Relaxed structures: TaTe4I

In TaTe4I, a fraction x of the I atoms was replaced by Cl. Every composition used one cell of 12 atoms with 2 of these sites, and the atoms and the lattice relaxed.

TaTe4I (P-1), relaxed in rev-vdW-DF2 (VASP):
{"group": "P-1", "cell": {"a": 6.706, "b": 7.866, "c": 8.535, "alpha": 112.28, "beta": 102.64, "gamma": 101.01}, "sites": [["I", "2i", 0.249, 0.3978, 0.0735], ["Ta", "2i", 0.2494, 0.0015, 0.4987], ["Te", "2i", 0.0345, 0.8791, 0.7124], ["Te", "2i", 0.1207, 0.3325, 0.6708], ["Te", "2i", 0.3822, 0.8555, 0.1888], ["Te", "2i", 0.4596, 0.7427, 0.5734]]}

Ta2Te8ICl (P1), relaxed in r2SCAN+D3(BJ) (GPAW):
12
Lattice="6.6975 -0.0415 0.0736 -1.5805 7.8423 0.2452 -1.7335 -3.7027 6.896" pbc="T T T"
Cl 0.874 3.113 0.598
Te 0.929 5.878 1.429
Te 5.854 -0.187 1.976
Te 4.257 3.963 2.599
Te 2.507 0.324 2.796
Ta -0.773 5.973 3.716
Ta 2.576 5.934 3.763
Te 0.865 3.722 4.33
Te -0.871 0.087 4.692
Te -2.459 4.336 5.33
Te 2.451 -1.869 5.789
I 2.511 1.158 6.517

TaTe4Cl (C2/c), relaxed in r2SCAN+D3(BJ) (GPAW):
{"group": "C2/c", "cell": {"a": 8.631, "b": 13.052, "c": 6.676, "beta": 111.64}, "sites": [["Cl", "4e", 0, 0.0727, 0.25], ["Ta", "4e", 0, 0.4997, 0.25], ["Te", "8f", 0.0639, 0.3266, 0.5307], ["Te", "8f", 0.2477, 0.0826, 0.88]]}
